Computed properties of GdYRu2Pd2 (Pmma)

This crystal was modelled from YRuIr (Imma) by replacing Ir by Pd, then making a 2 + 2 superlattice of Y and Gd (001) planes ({001} on the underlying tetragonal axes).

Method
The geometry is from PBEsol (VASP, 500 eV cutoff) under symmetry constraints. Single-point runs followed with r2SCAN (VASP). Values from the machine-learned potential PET-OMat-S follow a separate relaxation.

Computing times, on virtual CPUs of a shared Intel Xeon server
Method | k-points | One run
PBEsol (VASP) | 7×6×4 | 8.9 min on 16 CPUs
r2SCAN (VASP) | 7×6×4 | 38 min on 16 CPUs
PET-OMat-S | n/a | under 1 s on 1 CPU
One run is the wall time to compute the 12-atom cell from scratch, at fixed geometry with those k-points, plus any analysis of its bands, orbitals and charges, which differs between methods.

PBEsol: Without U the 4f levels lie too near the Fermi level. r2SCAN: Without U the 4f levels lie too near the Fermi level. The spins were started parallel, and another order may lie lower.

Structure
The crystal is orthorhombic (Pmma). Its primitive cell in extended XYZ format, in Å:
12
Lattice="5.0208 0 0 0 5.3564 0 0 0 7.906" pbc="T T T"
Gd 2.51 4.017 0.959
Gd 0 4.017 2.994
Y 0 1.339 4.897
Y 2.51 1.339 6.963
Ru 3.766 1.339 1.977
Ru 1.255 4.017 5.93
Ru 1.255 1.339 1.977
Ru 3.766 4.017 5.93
Pd 0 2.674 7.896
Pd 2.51 0.004 3.963
Pd 0 0.004 7.896
Pd 2.51 2.674 3.963

Properties
Property | PBEsol | PET-OMat-S | r2SCAN
Formation energy (eV/atom) | −0.493 | −0.503 | n/a
Spin moment per atom (μB) | 1.17 | n/a | 1.18
Volume per atom (Å³) | 17.72 | 18.51 | n/a
Bulk modulus (GPa) | n/a | 135 | n/a

It has no band gap in PBEsol, and the states at the Fermi level are mainly Ru d and Pd d.

Stability
At 0 K, PET-OMat-S finds no imaginary vibration in a supercell of 48 atoms.